HfPd2Al (P4/mmm)

HfPd2Al was modelled from HfPd2Al (Fm-3m) by relaxing it anew from a structure of space group P4/mmm.

VASP relaxed the cell in PBEsol, with PBE PAW potentials (Al, Pd, Hf_pv), a 450 eV cutoff, Gaussian smearing of 0.1 eV. That geometry also served for the hybrid HSE06 (VASP). A copy was also relaxed with the machine-learned potential PET-OMAD-S.

Computing times, on virtual CPUs of a shared Intel Xeon server
Method | k-points | One run
PBEsol (VASP) | 12×12×5 | not given
TASK (VASP) | 12×12×5 | not given
LAK (VASP) | 12×12×5 | not given
HSE06 (VASP) | 10×10×4 | not given
M06-SX (VASP) | 10×10×4 | not given
PET-OMAD-S | n/a | under 1 s on 1 CPU
PBEsol+DMFT (w2dynamics) | 20×20×8 | 7.1 min on 8 CPUs
One run is the wall time to compute the 4-atom cell from scratch, at fixed geometry with those k-points, plus any analysis of its bands, orbitals and charges, which differs between methods. HSE06 (VASP) takes its exact exchange from every second k-point along each axis. M06-SX (VASP) takes its exact exchange from every second k-point along each axis. DMFT's k-points and times are for primitive cells, which can have fewer atoms, and one run covers its bands and all the iterations of its loop.

PBEsol: The thermal expansion follows from the elastic constants, which in this metal change too much with the k-mesh or smearing. HSE06 tends to make a metal's bands too wide and its moments too large, so a GGA is often nearer to measurement. The density of states is a broadened average over interpolated bands, and can be 20% or more from the value at the Fermi level itself.

The crystal is tetragonal (P4/mmm). Its primitive cell in JSON:
{"lattice_angstrom": [[2.9804, 0.0, 0.0], [0.0, 2.9804, 0.0], [0.0, 0.0, 7.0231]], "species": ["Al", "Pd", "Pd", "Hf"], "fractional": [[0.5, 0.5, 0.5], [0.0, 0.0, 0.2818], [0.0, 0.0, 0.7182], [0.5, 0.5, 0.0]]}

At 0 K, PBEsol finds no imaginary vibration at the zone centre. In PBEsol another structure, of space group P63/mmc, lies 57 meV/atom lower.

Property | Method and value
Formation energy (eV/atom) | PBEsol gives −0.787, PET-OMAD-S gives −0.784
Volume per atom (Å³) | PBEsol gives 15.60, PET-OMAD-S gives 15.70
Bulk modulus (GPa) | PBEsol gives 167, PET-OMAD-S gives 153
Density of states within 0.4 eV of E_F (states/eV per atom) | PBEsol gives 0.64, HSE06 gives 0.48

It has no band gap in PBEsol, and the states at the Fermi level are mainly Hf d and Pd d. It has none in HSE06 or M06-SX either. Dynamical mean-field theory (PBEsol+DMFT in w2dynamics; U = 5.1 eV and J = 0.7 eV on Pd d) describes the paramagnet at 600 K. Such results depend on U and J. The paramagnet is a Fermi liquid. It has a mass enhancement of 1.0 and no large unscreened d moment.

A sample of this composition has been made, with a cell that fits Fm-3m (Klimczuk et al., 2012).